Relaxed structures: MnZnSe2

Biaxial strain was applied to MnZnSe2 in the (11-20) plane. Positive strain is tensile. The atoms and the rest of the lattice relaxed, so that the only stress is the imposed one.

MnZnSe2 (P3m1), -0.8% biaxial strain in the (11-20) plane, spin-polarized, relaxed in PBEsol (GPAW):
{"group": "Cm", "cell": {"a": 6.944, "b": 4.078, "c": 6.588, "beta": 90.0}, "sites": [["Mn", "2a", 0.3335, 0, 0.4971], ["Se", "2a", 0.1696, 0.5, 0.6311], ["Se", "2a", 0.3308, 0, 0.1192], ["Zn", "2a", 0.1661, 0.5, 0.0006]]}

MnZnSe2 (P3m1), -1.6% biaxial strain in the (11-20) plane, spin-polarized, relaxed in PBEsol (GPAW):
{"group": "Cm", "cell": {"a": 6.888, "b": 4.117, "c": 6.535, "beta": 90.0}, "sites": [["Mn", "2a", 0.334, 0, 0.4982], ["Se", "2a", 0.1732, 0.5, 0.63], ["Se", "2a", 0.3276, 0, 0.1184], ["Zn", "2a", 0.1651, 0.5, 0.0014]]}

MnZnSe2 (P3m1), -2.4% biaxial strain in the (11-20) plane, spin-polarized, relaxed in PBEsol (GPAW):
{"group": "Cm", "cell": {"a": 6.832, "b": 4.158, "c": 6.482, "beta": 90.0}, "sites": [["Mn", "2a", 0.335, 0, 0.4995], ["Se", "2a", 0.1775, 0.5, 0.6287], ["Se", "2a", 0.3238, 0, 0.1177], ["Zn", "2a", 0.1636, 0.5, 0.0021]]}

MnZnSe2 (P3m1), -2.4% biaxial strain in the (11-20) plane, other dimensions held, spin-polarized, relaxed in PBEsol (GPAW):
{"group": "Cm", "cell": {"a": 6.832, "b": 4.042, "c": 6.482, "beta": 90.0}, "sites": [["Mn", "2a", 0.3344, 0, 0.4971], ["Se", "2a", 0.1719, 0.5, 0.6309], ["Se", "2a", 0.3286, 0, 0.1186], ["Zn", "2a", 0.1651, 0.5, 0.0015]]}
